Crystal record: MgZn7S4Se4 (P3m1)

MgZn7S4Se4 was built from HgZn7S4Se4 (P3m1; itself made from ZnS by substitution) by replacing Hg by Mg.

Method
We optimised the atoms and lattice with plane-wave r2SCAN in our DFT code, keeping the symmetry. We then ran the hybrid HSE06 (our DFT code) on the result.

Computing times, on virtual CPUs of a shared AMD EPYC server
Method | k-points | One run
r2SCAN (our DFT code) | 8×8×1 | 93 s on 1 CPU
MN12-SX (VASP) | 5×5×1 | not given
HSE06 (our DFT code) | 5×5×1 | 90 s on 2 CPUs
One run is the wall time to compute the 16-atom cell from scratch, at fixed geometry with those k-points, plus any analysis of its bands, orbitals and charges, which differs between methods.

The formation energy's elemental references include the S8 molecule. For the thermal conductivity, force constants were fitted to randomly displaced supercells, with k-meshes of their own, for the phonons' Boltzmann equation with three-phonon, four-phonon and isotope scattering. The crystal is perfect, ordered and at its 0 K volume, and conduction and scattering by electrons are left out. With r2SCAN or PBEsol, half of about 90 measured crystals came within a fifth and nine in ten within a factor of 2, not counting the softest and most anharmonic, for which no value is given. A random alloy can conduct several times less than an ordered one, and tens of times less if its masses differ widely. A learned potential lacks long-range dipole forces, and is typically 10 to 25% from DFT.

Properties
Property | r2SCAN | HSE06
Band gap (eV) | 2.04 | 2.61
Formation energy (eV/atom) | −0.976 | n/a
Volume per atom (Å³) | 21.51 | n/a
Mean lattice thermal conductivity at 300 K (W/(m K)) | 10.95 | n/a

In r2SCAN the gap is direct; the valence edge is mainly Se p; the conduction edge is mainly Zn s and S s.

Stability
At 0 K, r2SCAN finds no imaginary vibration at the zone centre.

Structure
Trigonal, P3m1 (No. 156), with a = 3.926 Å, c = 25.783 Å
S 1b (1/3, 2/3, 0.9724), 1a (0, 0, 0.2193), 1b (1/3, 2/3, 0.3384), 1b (1/3, 2/3, 0.7245)
Zn 1a (0, 0, 0.7530), 1a (0, 0, 0.1290), 1c (2/3, 1/3, 0.0001), 1b (1/3, 2/3, 0.8820), 1b (1/3, 2/3, 0.2475), 1a (0, 0, 0.3661), 1c (2/3, 1/3, 0.4948)
Se 1c (2/3, 1/3, 0.5895), 1a (0, 0, 0.8482), 1a (0, 0, 0.4612), 1c (2/3, 1/3, 0.0952)
Mg 1b (1/3, 2/3, 0.6293)